Computed properties of K4PdP2 (R-3m)

K4PdP2 was built from K4PtP2 (R-3m) by replacing Pt by Pd.

Structure relaxed by r2SCAN in the program VASP. Relaxed separately: PBEsol (VASP) and the machine-learned potential PET-OMat-S.

Computing times, on virtual CPUs of a shared AMD EPYC server
Method | k-points | One run
r2SCAN (VASP) | 8×8×8 | not given
r2SCAN (GPAW) | 8×8×8 | 17 min on 8 CPUs
PBEsol (VASP) | 8×8×8 | not given
rSCAN (VASP) | 8×8×8 | not given
r2SCAN-L (VASP) | 8×8×8 | not given
HSE06 (VASP) | 5×5×5 | not given
PET-OMat-S | n/a | under 1 s on 1 CPU
PBEsol+DMFT (w2dynamics) | 8×8×8 | not given
One run is the wall time to compute the 7-atom cell from scratch, at fixed geometry with those k-points, plus any analysis of its bands, orbitals and charges, which differs between methods. DMFT's k-points and times are for primitive cells, which can have fewer atoms, and one run covers its bands and all the iterations of its loop.

The formation energy's elemental references include orthorhombic P. The density of states is a broadened average over interpolated bands, and can be 20% or more from the value at the Fermi level itself.

Trigonal, R-3m (No. 166, hexagonal axes), with a = 5.536 Å, c = 26.790 Å
P 6c (0, 0, 0.0839)
K 6c (0, 0, 0.2086), 6c (0, 0, 0.3742)
Pd 3a (0, 0, 0)

Method | Formation energy (eV/atom) | Volume per atom (Å³) | Bulk modulus (GPa) | Density of states at E_F (states/eV per atom)
r2SCAN | −0.384 | 33.86 | n/a | 0.93
PBEsol | −0.263 | 33.00 | n/a | 0.88
PET-OMat-S | −0.321 | 34.79 | 17 | n/a

It has no band gap in r2SCAN, and the states at the Fermi level are mainly Pd d and P p. Dynamical mean-field theory (PBEsol+DMFT in w2dynamics; U = 5.1 eV and J = 0.7 eV on Pd d; a static U of 2 eV on P p) describes the paramagnet at 600 K. Such results depend on U and J, and some true Mott insulators stay metals. The paramagnet is a Fermi liquid. It has a mass enhancement of 1.0 and no large unscreened d moment.

At 0 K, PET-OMat-S finds no imaginary vibration in a supercell of 28 atoms.